Relaxed structures: VCo5Zn2

One point defect at a time was put into VCo5Zn2: Co vacancy (next to 6 Co, 2 V and 4 Zn); Zn vacancy. The perfect cell has 32 atoms. Its lattice was held, and the atoms relaxed.

VCo5Zn2 (I4/mmm), relaxed in PBEsol:
{"group": "I4/mmm", "cell": {"a": 3.592, "c": 13.474}, "sites": [["Co", "2b", 0, 0, 0.5], ["Co", "8g", 0, 0.5, 0.1194], ["V", "2a", 0, 0, 0], ["Zn", "4e", 0, 0, 0.2499]]}

VCo5Zn2 (I4/mmm), relaxed in r2SCAN:
{"group": "I4/mmm", "cell": {"a": 3.62, "c": 13.376}, "sites": [["Co", "2b", 0, 0, 0.5], ["Co", "8g", 0, 0.5, 0.1197], ["V", "2a", 0, 0, 0], ["Zn", "4e", 0, 0, 0.2497]]}

A neutral Co vacancy (next to 6 Co, 2 V and 4 Zn) in VCo5Zn2 (I4/mmm), 32-atom cell, spin-polarized, relaxed in PBEsol:
31
Lattice="0 -7.1848 0 7.1848 0 0 -1.7962 -1.7962 6.7368" pbc="T T T"
V 3.59 -7.152 0.032
Co 1.789 -5.395 0.018
Co 5.394 -5.389 0.024
V 3.59 -3.626 0.041
Co 5.392 -1.796 0
Co 1.768 -7.195 1.61
Co 5.417 -7.195 1.608
Co 0 -5.39 1.6
Co 1.768 -3.582 1.605
Co 5.417 -3.582 1.613
Co -0.001 -1.795 1.613
Co 3.593 -1.795 1.62
Zn 3.591 -7.158 3.326
Zn 1.822 -5.389 3.329
Zn 5.364 -5.391 3.336
Zn 3.585 -3.618 3.327
Zn 0.002 -7.173 3.384
Zn 0.009 -3.604 3.384
Zn 1.805 -1.796 3.379
Zn 5.379 -1.793 3.385
Co 1.802 -7.175 5.14
Co 5.382 -7.173 5.125
Co 0.016 -5.391 5.148
Co 3.576 -5.39 5.134
Co 5.383 -3.603 5.098
Co 0.015 -1.795 5.131
Co 3.577 -1.794 5.142
Co 1.801 -3.603 5.151
V 5.391 -5.371 6.707
Co -0.003 -3.586 6.733
V 5.391 -1.814 6.7

A neutral Co vacancy (next to 6 Co, 2 V and 4 Zn) in VCo5Zn2 (I4/mmm), 32-atom cell, spin-polarized, relaxed in r2SCAN (doubtful):
31
Lattice="0 -7.2398 0 7.2398 0 0 -1.8099 -1.8099 6.6882" pbc="T T T"
V 3.621 -7.175 0.029
Co 5.449 -5.431 0.019
Co 5.438 -1.811 -0.001
V 3.631 -3.689 0.057
Co 1.774 -7.264 1.624
Co 5.467 -7.265 1.639
Co 0.005 -5.433 1.639
Co 1.773 -3.596 1.627
Co 5.47 -3.592 1.646
Co 0.005 -1.805 1.638
Co 3.616 -1.805 1.647
Zn 3.611 -7.194 3.305
Zn 1.858 -5.431 3.271
Zn 5.38 -5.431 3.272
Zn 3.61 -3.664 3.306
Zn 0.01 -7.228 3.394
Zn 0.012 -3.631 3.396
Zn 1.819 -1.81 3.358
Zn 5.421 -1.807 3.36
Co 5.406 -7.218 5.047
Co 5.404 -3.643 5.032
Co 1.831 -7.22 5.091
Co 0.019 -5.435 5.076
Co 3.599 -5.439 5.077
Co 1.834 -3.641 5.102
Co 0.016 -1.803 5.075
Co 3.605 -1.802 5.07
V 5.417 -5.426 6.65
V 5.429 -1.815 6.63
Co -0.023 -7.239 6.678
Co -0.009 -3.622 6.66

A neutral Zn vacancy in VCo5Zn2 (I4/mmm), 32-atom cell, spin-polarized, relaxed in PBEsol:
31
Lattice="0 -7.1848 0 7.1848 0 0 -1.7962 -1.7962 6.7368" pbc="T T T"
V 3.586 -7.177 0.045
V 0.008 -3.599 0.045
Co 5.397 -1.788 0.004
Co 1.791 -7.183 1.629
Co 5.394 -7.182 1.631
Co 0.002 -5.394 1.629
Co 3.591 -5.367 1.596
Co 1.818 -3.594 1.596
Co 5.368 -3.595 1.595
Co 0.002 -1.791 1.631
Co 3.59 -1.817 1.595
Zn 0.001 -7.184 3.375
Zn 3.592 -7.185 3.365
Zn 1.871 -5.313 3.377
Zn 5.315 -5.316 3.364
Zn 0 -3.593 3.365
Zn 1.869 -1.87 3.364
Zn 5.314 -1.87 3.369
Co 1.798 -7.194 5.11
Co 5.387 -7.182 5.106
Co -0.009 -5.387 5.11
Co 3.603 -5.366 5.135
Co 1.819 -3.582 5.135
Co 5.364 -3.596 5.128
Co 0.003 -1.798 5.106
Co 3.588 -1.821 5.128
V -1.79 -8.975 6.735
Co -0.008 -7.193 6.726
Co 3.6 -7.194 6.723
V 1.789 -5.395 6.715
Co -0.009 -3.584 6.723

A neutral Zn vacancy in VCo5Zn2 (I4/mmm), 32-atom cell, spin-polarized, relaxed in r2SCAN (doubtful):
31
Lattice="0 -7.2398 0 7.2398 0 0 -1.8099 -1.8099 6.6882" pbc="T T T"
V 0.002 -7.238 0.002
V 3.618 -7.236 0.029
V 0.004 -3.622 0.029
Co 5.434 -1.806 0.016
Co 1.807 -7.239 1.641
Co 5.432 -7.235 1.644
Co 0.001 -5.433 1.641
Co 3.619 -5.389 1.643
Co 1.85 -3.621 1.643
Co 5.389 -3.625 1.643
Co 3.615 -1.85 1.643
Co 0.005 -1.808 1.644
Zn 1.86 -5.38 3.335
Zn 5.381 -5.381 3.326
Zn 1.859 -1.859 3.326
Zn 5.379 -1.861 3.328
Zn 0.001 -7.239 3.361
Zn 3.619 -7.24 3.357
Zn 0 -3.621 3.357
Co 1.814 -7.251 5.046
Co 5.426 -7.237 5.045
Co -0.011 -5.426 5.046
Co 3.63 -5.392 5.043
Co 1.848 -3.61 5.043
Co 5.393 -3.624 5.043
Co 0.002 -1.813 5.045
Co 3.616 -1.847 5.043
Co -0.003 -7.242 6.682
Co 3.622 -7.242 6.679
V 1.806 -5.434 6.664
Co -0.002 -3.618 6.679
